Computed properties of Ca2AlTaO6 (I4/m)

This crystal was built from Sr2BiTaO6 (I4/m; itself made from SrTiO3 by substitution) by replacing Sr by Ca, then replacing Bi by Al.

The geometry is from LDA (VASP, 520 eV cutoff) under symmetry constraints. Single-point runs followed with r2SCAN (VASP). Values from the machine-learned potential MACE-MPA-0 follow a separate relaxation.

Computing times, on virtual CPUs of a shared server
Method | k-points | One run
LDA (VASP) | 6×6×6 | 3.5 min on 1 CPU
r2SCAN (VASP) | 6×6×6 | 11 min on 1 CPU
MACE-MPA-0 | n/a | under 1 s on 1 CPU
One run is the wall time to compute the 10-atom cell from scratch, at fixed geometry with those k-points, plus any analysis of its bands, orbitals and charges, which differs between methods.

A machine-learned potential finds that this structure, once disturbed, distorts and gains at least 15 meV per atom.

The crystal is tetragonal (I4/m). Its primitive cell in POSCAR format:
Ca2AlTaO6
1.0
-2.6513 2.6513 3.8334
2.6513 -2.6513 3.8334
2.6513 2.6513 -3.8334
O Ca Ta Al
6 2 1 1
Direct
0.8136 0.3024 0.1161
0.3024 0.1864 0.4888
0.6976 0.8136 0.5112
0.1864 0.6976 0.8839
0.7559 0.7559 0
0.2441 0.2441 0
0.75 0.25 0.5
0.25 0.75 0.5
0.5 0.5 0
0 0 0

Ca has 8 O at 2.40 to 2.65 Å; Ta has 6 O at 1.96 to 1.97 Å; Al has 6 O at 1.87 to 1.88 Å.

Property | Method and value
Band gap (eV) | LDA gives 4.01, r2SCAN gives 4.60
Formation energy (eV/atom) | LDA gives −3.505, MACE-MPA-0 gives −3.219
Volume per atom (Å³) | LDA gives 10.78, MACE-MPA-0 gives 11.48
Harmonic-mean electron mass (m_e) | LDA gives 1.248

In LDA the gap is indirect; the valence edge is mainly O p; the conduction edge is mainly Ta d.

At 0 K, MACE-MPA-0 finds it unstable, with imaginary vibration at the zone centre (down to 119i cm⁻¹).